Tetragonal AgInW2O8 from first principles

This crystal was derived from AgInMo2O8 (I-4; itself made from CdMoO4 by substitution) by replacing Mo by W.

Structure relaxed by PBE in the program VASP. Also run on that structure: the hybrid HSE06@PBE (GPAW) and r2SCAN (VASP). Relaxed separately: the machine-learned potential MACE-MPA-0.

Computing times, on virtual CPUs of a shared server
Method | k-points | One run
PBE (VASP) | 7×7×7 | not given
r2SCAN (VASP) | 7×7×7 | not given
HSE06@PBE (GPAW) | 4×4×4 | 9.6 min on 8 CPUs
MACE-MPA-0 | n/a | under 1 s on 1 CPU
One run is the wall time to compute the 12-atom cell from scratch, at fixed geometry with those k-points, plus any analysis of its bands, orbitals and charges, which differs between methods.

A machine-learned potential finds that this structure, once disturbed, distorts and gains at least 50 meV per atom. Spin-orbit coupling is left out of the properties listed below, though the crystal holds W.

data_AgInW2O8
_symmetry_space_group_name_H-M 'I-4'
_symmetry_Int_Tables_number 82
_cell_length_a 5.209
_cell_length_b 5.209
_cell_length_c 11.352
_cell_angle_alpha 90
_cell_angle_beta 90
_cell_angle_gamma 90
loop_
_atom_site_label
_atom_site_fract_x
_atom_site_fract_y
_atom_site_fract_z
O1 0.149 0.2443 0.4083
O2 0.2549 0.1742 0.169
W1 0.5 0 0.25
W2 0 0 0.5
Ag1 0 0 0
In1 0 0.5 0.25

In has 8 O at 2.34 to 2.37 Å; Ag has 8 O at 2.49 to 2.50 Å; W has 4 O at 1.82 Å.

Property | Method and value
Band gap (eV) | PBE gives 0.84, HSE06@PBE gives 2.62, r2SCAN gives 1.15
Formation energy (eV/atom) | PBE gives −1.690
Volume per atom (Å³) | PBE gives 12.84, MACE-MPA-0 gives 12.91
Harmonic-mean electron mass (m_e) | PBE gives 0.779

In PBE the gap is direct; the valence edge is mainly Ag d and O p; the conduction edge is mainly W d and In s.

At 0 K, MACE-MPA-0 finds a vibration that is very soft or unstable.